Relaxed structures: Na5LiSe6

Hydrostatic pressure was applied to Na5LiSe6. The atoms and the lattice relaxed at each pressure.

Na5LiSe6 (P-62m), at 1.5 GPa, relaxed in PBEsol (GPAW):
{"group": "P-62m", "cell": {"a": 7.698, "c": 5.397}, "sites": [["Li", "1b", 0, 0, 0.5], ["Na", "2d", "1/3", "2/3", 0.5], ["Na", "3f", 0, 0.3432, 0], ["Se", "6i", 0, 0.6825, 0.2712]]}

Na5LiSe6 (P-62m), at 3 GPa, relaxed in PBEsol (GPAW):
{"group": "P-62m", "cell": {"a": 7.58, "c": 5.338}, "sites": [["Li", "1b", 0, 0, 0.5], ["Na", "2d", "1/3", "2/3", 0.5], ["Na", "3f", 0, 0.3453, 0], ["Se", "6i", 0, 0.6835, 0.2682]]}

Na5LiSe6 (P-62m), at 4.5 GPa, relaxed in PBEsol (GPAW):
{"group": "P-62m", "cell": {"a": 7.479, "c": 5.291}, "sites": [["Li", "1b", 0, 0, 0.5], ["Na", "2d", "1/3", "2/3", 0.5], ["Na", "3f", 0, 0.347, 0], ["Se", "6i", 0, 0.6844, 0.2656]]}

Na5LiSe6 (P-62m), at 6 GPa, relaxed in PBEsol (GPAW):
{"group": "P-62m", "cell": {"a": 7.391, "c": 5.255}, "sites": [["Li", "1b", 0, 0, 0.5], ["Na", "2d", "1/3", "2/3", 0.5], ["Na", "3f", 0, 0.3486, 0], ["Se", "6i", 0, 0.6854, 0.2636]]}
